Relaxed structures: AgInTe2

In AgInTe2, a fraction x of the In atoms was replaced by Ga. Every composition used one cell of 8 atoms with 2 of these sites, and the atoms and the lattice relaxed.

AgInTe2 (I-42d), relaxed in LDA (VASP):
{"group": "I-42d", "cell": {"a": 6.362, "c": 12.656}, "sites": [["Ag", "4a", 0, 0, 0], ["In", "4b", 0, 0, 0.5], ["Te", "8d", 0.2398, 0.25, 0.125]]}

Ag2InGaTe4 (I-4), relaxed in LDA (VASP):
{"group": "I-4", "cell": {"a": 6.277, "c": 12.369}, "sites": [["Ag", "2a", 0, 0, 0], ["Ag", "2c", 0, 0.5, 0.25], ["Ga", "2b", 0, 0, 0.5], ["In", "2d", 0, 0.5, 0.75], ["Te", "8g", 0.2378, 0.751, 0.3802]]}

AgGaTe2 (I-42d), relaxed in LDA (VASP):
{"group": "I-42d", "cell": {"a": 6.2, "c": 12.049}, "sites": [["Ag", "4a", 0, 0, 0], ["Ga", "4b", 0, 0, 0.5], ["Te", "8d", 0.2378, 0.25, 0.625]]}
